Hf5Zr2N2 (C2/m)

The starting structure is a calculated one from the Alexandria database (agm005567916).

How was it computed?
Our DFT code relaxed the cell in r2SCAN, with our DFT code's soft PAW datasets, plane waves to 500 eV, Gaussian smearing of 0.1 eV. That geometry also served for the hybrid HSE06 (our DFT code). A copy was also relaxed with PBEsol (our DFT code) and the machine-learned potential PET-OMat-S.

Computing times, on virtual CPUs of a shared AMD EPYC server
Method | k-points | One run
r2SCAN (our DFT code) | 8×8×5 | 2.3 min on 1 CPU
r2SCAN (VASP) | 8×8×5 | not given
PBEsol (our DFT code) | 8×8×5 | 86 s on 1 CPU
r2SCAN-L (VASP) | 8×8×5 | not given
MS-PBEl (VASP) | 8×8×5 | not given
r2SCAN+SOC (our DFT code) | 8×8×5 | 1.7 min on 4 CPUs
HSE06 (our DFT code) | 8×8×5 | 64 s on 12 CPUs
PET-OMat-S | n/a | under 1 s on 1 CPU
One run is the wall time to compute the 9-atom cell from scratch, at fixed geometry with those k-points, plus any analysis of its bands, orbitals and charges, which differs between methods.

HSE06 tends to make a metal's bands too wide and its moments too large, so a GGA is often nearer to measurement. The density of states is a broadened average over interpolated bands, and can be 20% or more from the value at the Fermi level itself.

What does the calculation predict?
Property | Method and value
Formation energy (eV/atom) | r2SCAN gives −0.840, PBEsol gives −0.842, PET-OMat-S gives −0.814
Volume per atom (Å³) | r2SCAN gives 18.18, PBEsol gives 17.65, PET-OMat-S gives 18.27
Bulk modulus (GPa) | PBEsol gives 144, PET-OMat-S gives 130
Density of states at E_F (states/eV per atom) | r2SCAN gives 0.84, HSE06 gives 0.64, PBEsol gives 0.88
Shear modulus (GPa) | PBEsol gives 62, PET-OMat-S gives 62
Debye temperature from elasticity (K) | PBEsol gives 297, PET-OMat-S gives 298
Highest phonon at Γ (cm⁻¹) | PBEsol gives 544, PET-OMat-S gives 509

It has no band gap in r2SCAN, and the states at the Fermi level are mainly Hf d and Zr d. It has none in HSE06 either.

What is known of its stability?
At 0 K, PBEsol finds no imaginary vibration at the zone centre.

Where are the atoms?
Monoclinic, C2/m (No. 12), with a = 10.267 Å, b = 4.437 Å, c = 7.255 Å, β = 98.2°
N 4i (0.2091, 0, 0.140)
Zr 4i (0.4215, 0, 0.296)
Hf 2a (0, 0, 0), 4i (0.1414, 0, 0.418), 4i (0.7164, 0, 0.134)